BiYO3 (Pna21)

This crystal was modelled from BiInO3 (Pna21) by replacing In by Y.

How was it computed?
r2SCAN: meta-GGA DFT (VASP), gave the structure
HSE06: hybrid DFT (VASP), at the r2SCAN geometry
PBEsol: plane-wave DFT (VASP), relaxed for itself

Computing times, on virtual CPUs of a shared Intel Xeon server
Method | k-points | One run
r2SCAN (VASP) | 4×4×3 | 4.2 min on 8 CPUs
PBEsol (VASP) | 4×4×3 | 3.5 min on 4 CPUs
rSCAN (VASP) | 4×4×3 | 3.9 min on 6 CPUs
HSE06 (VASP) | 2×2×2 | 9.6 min on 16 CPUs
HSE06+BSE (VASP) | 4×4×3 | 60 min on 16 CPUs
One run is the wall time to compute the 20-atom cell from scratch, at fixed geometry with those k-points, plus any analysis of its bands, orbitals and charges, which differs between methods. The time of a method with +BSE in its name includes its semilocal bands and screening, but not the run whose gap it borrows.

Spin-orbit coupling is left out of the properties listed below, though the crystal holds Bi. Optical values are for the mean permittivity over polarisations, from direct transitions, broadened by 0.1 eV or more, and lack excitons, local fields and phonons. They have a k-mesh of their own (6×6×4), which can leave them a few per cent off. For HSE06 they come from the transitions of r2SCAN, all moved by the difference between the direct gaps, which can jump by a few tenths of an eV where that gap changes its k-point or its bands. The onset of absorption is not the band gap. In tests on known crystals, it was typically 23% too low in PBEsol and 8% too low in r2SCAN, but 9% too high with the hybrid HSE06. In tests on transparent crystals, the index at 589 nm was typically 11% too high in PBEsol and 6% too high in r2SCAN, and 3 or 4% off with the hybrid HSE06.

Where are the atoms?
data_BiYO3
_symmetry_space_group_name_H-M 'Pna21'
_symmetry_Int_Tables_number 33
_cell_length_a 6.182
_cell_length_b 5.767
_cell_length_c 8.654
_cell_angle_alpha 90
_cell_angle_beta 90
_cell_angle_gamma 90
loop_
_atom_site_label
_atom_site_fract_x
_atom_site_fract_y
_atom_site_fract_z
O1 0.449 0.128 0.4666
O2 0.16 0.1516 0.7285
O3 0.1974 0.1856 0.1386
Y1 0.4972 0.0028 0.2239
Bi1 0.0572 0.0096 0.507

What does the calculation predict?
Property | r2SCAN | HSE06 | PBEsol
Band gap (eV) | 3.57 | 4.27 | 3.05
Formation energy (eV/atom) | −2.594 | n/a | −2.464
Volume per atom (Å³) | 15.43 | n/a | 15.07
Onset of strong absorption (10 per μm), in eV | 3.86 | 4.51 | 3.33
Reflectance at 589 nm (%) | 16.5 | 14.9 | 19.9

In r2SCAN the gap is indirect; the valence edge is mainly O p; the conduction edge is mainly Bi p and O p. Excitons were added by the Bethe-Salpeter equation (HSE06+BSE, in VASP), on PBEsol bands moved rigidly to the gap of HSE06. In tests, such excitons' binding energies lay up to 35% above those of published calculations. The ions are held still. In a polar crystal their screening weakens the real binding, at times severalfold if it is well under 1 eV. The equation's k-mesh and limited bands can put its refractive index 5% off, or 10% near the absorption edge. HSE06's gap is often 1 to 3 eV too narrow in a wide-gap crystal, and about 1 eV in a thin film, which puts the excitons too low by as much, and an index up to 15% too high. In HSE06+BSE, the lowest direct exciton's binding energy is 0.43 eV, the lowest bright exciton's energy is 3.98 eV, the onset of strong absorption is 3.86 eV and the mean refractive index at 589 nm is 2.49. The binding energy counts from the smallest direct gap, and that exciton is bright.

What has been measured?
A sample of this composition has been made, with a cell that fits Fm-3m (Jenderka et al., 2016).

What is known of its stability?
At 0 K, the machine-learned potential MACE-MPA-0 finds no imaginary vibration in a supercell of 80 atoms.